Monoclinic CdHgZn2Te4 from first principles

The starting structure is that of ZnTe (P6_3mc), with 1/4 of the Zn replaced by Cd and 1/4 of the Zn replaced by Hg in one ordered arrangement.

The geometry is from PBE (VASP, 450 eV cutoff) under symmetry constraints. Single-point runs followed with the hybrid HSE06@PBE (GPAW). Values from the machine-learned potential PET-MAD-S 1.6 follow a separate relaxation.

Computing times, on virtual CPUs of a shared server
Method | k-points | One run
PBE (VASP) | 6×4×6 | not given
GLLB-SC (GPAW) | 6×4×6 | 5 min on 2 CPUs
HSE06@PBE (GPAW) | 3×2×3 | 4.7 min on 2 CPUs
PET-MAD-S 1.6 | n/a | under 1 s on 1 CPU
One run is the wall time to compute the 8-atom cell from scratch, at fixed geometry with those k-points, plus any analysis of its bands, orbitals and charges, which differs between methods.

Spin-orbit coupling is left out of the properties listed below, though the crystal holds Hg and Te.

data_CdHgZn2Te4
_symmetry_space_group_name_H-M 'Cm'
_symmetry_Int_Tables_number 8
_cell_length_a 16.769
_cell_length_b 4.516
_cell_length_c 7.846
_cell_angle_alpha 90
_cell_angle_beta 117.57
_cell_angle_gamma 90
loop_
_atom_site_label
_atom_site_fract_x
_atom_site_fract_y
_atom_site_fract_z
Zn1 0.2535 0 0.5885
Zn2 0.9963 0 0.6594
Cd1 0.5042 0 0.1733
Te1 0.3131 0 0.9679
Te2 0.0712 0 0.4197
Te3 0.8134 0 0.4905
Te4 0.5533 0 0.871
Hg1 0.745 0 0.0798

Property | Method and value
Band gap (eV) | PBE gives 0.30, HSE06@PBE gives 1.05
Formation energy (eV/atom) | PBE gives −0.367, PET-MAD-S 1.6 gives −0.477
Volume per atom (Å³) | PBE gives 32.92, PET-MAD-S 1.6 gives 31.81
Bulk modulus (GPa) | PET-MAD-S 1.6 gives 42
Harmonic-mean electron mass (m_e) | PBE gives 0.035
Harmonic-mean hole mass (m_e) | PBE gives 0.11

In PBE the gap is direct; the valence edge is mainly Te p; the conduction edge is mainly Te s, Zn s and Hg s.

At 0 K, PET-MAD-S 1.6 finds no imaginary vibration in a supercell of 16 atoms.